Relaxed structures: MoN

In MoN, every Mo atom was replaced by Sc, Cr or In. Each began in the structure of MoN, and the atoms and the lattice relaxed within its symmetry.

MoN (P-6m2), relaxed in MS-B86bl (VASP):
{"group": "P-6m2", "cell": {"a": 2.862, "c": 2.847}, "sites": [["Mo", "1e", "2/3", "1/3", 0], ["N", "1b", 0, 0, 0.5]]}

MoN (P-6m2), relaxed in WC (SIESTA):
{"group": "P-6m2", "cell": {"a": 2.858, "c": 2.837}, "sites": [["Mo", "1e", "2/3", "1/3", 0], ["N", "1b", 0, 0, 0.5]]}

ScN (P-6m2), unstable to distortion according to a learned potential, relaxed in MS-B86bl (VASP):
{"group": "P-6m2", "cell": {"a": 3.121, "c": 2.841}, "sites": [["N", "1b", 0, 0, 0.5], ["Sc", "1e", "2/3", "1/3", 0]]}

ScN (P-6m2), unstable to distortion according to a learned potential, relaxed in WC (SIESTA):
{"group": "P-6m2", "cell": {"a": 3.081, "c": 2.805}, "sites": [["N", "1b", 0, 0, 0.5], ["Sc", "1e", "2/3", "1/3", 0]]}

CrN (P-6m2), relaxed in r2SCAN (VASP):
{"group": "P-6m2", "cell": {"a": 2.67, "c": 2.589}, "sites": [["Cr", "1e", "2/3", "1/3", 0], ["N", "1b", 0, 0, 0.5]]}

CrN (P-6m2), relaxed in LDA (GPAW):
{"group": "P-6m2", "cell": {"a": 2.63, "c": 2.551}, "sites": [["Cr", "1e", "2/3", "1/3", 0], ["N", "1b", 0, 0, 0.5]]}

CrN (P-6m2), relaxed in MS-B86bl (VASP):
{"group": "P-6m2", "cell": {"a": 2.668, "c": 2.592}, "sites": [["Cr", "1e", "2/3", "1/3", 0], ["N", "1b", 0, 0, 0.5]]}

CrN (P-6m2), relaxed in WC (SIESTA):
{"group": "P-6m2", "cell": {"a": 2.659, "c": 2.581}, "sites": [["Cr", "1e", "2/3", "1/3", 0], ["N", "1b", 0, 0, 0.5]]}

InN (P-6m2), unstable to distortion according to a learned potential, relaxed in MS-B86bl (VASP):
{"group": "P-6m2", "cell": {"a": 3.24, "c": 2.934}, "sites": [["In", "1e", "2/3", "1/3", 0], ["N", "1b", 0, 0, 0.5]]}

InN (P-6m2), unstable to distortion according to a learned potential, relaxed in WC (SIESTA):
{"group": "P-6m2", "cell": {"a": 3.244, "c": 2.939}, "sites": [["In", "1e", "2/3", "1/3", 0], ["N", "1b", 0, 0, 0.5]]}

CrN (P-6m2), held on the lattice of MoN, spin-polarized, relaxed in r2SCAN (VASP):
{"group": "P-6m2", "cell": {"a": 2.865, "c": 2.845}, "sites": [["Cr", "1e", "2/3", "1/3", 0], ["N", "1b", 0, 0, 0.5]]}

CrN (P-6m2), held on the lattice of MoN, spin-polarized, relaxed in LDA (GPAW):
{"group": "P-6m2", "cell": {"a": 2.824, "c": 2.801}, "sites": [["Cr", "1e", "2/3", "1/3", 0], ["N", "1b", 0, 0, 0.5]]}

CrN (P-6m2), held on the lattice of MoN, spin-polarized, relaxed in MS-B86bl (VASP):
{"group": "P-6m2", "cell": {"a": 2.862, "c": 2.847}, "sites": [["Cr", "1e", "2/3", "1/3", 0], ["N", "1b", 0, 0, 0.5]]}

CrN (P-6m2), held on the lattice of MoN, spin-polarized, relaxed in WC (SIESTA):
{"group": "P-6m2", "cell": {"a": 2.858, "c": 2.837}, "sites": [["Cr", "1e", "2/3", "1/3", 0], ["N", "1b", 0, 0, 0.5]]}
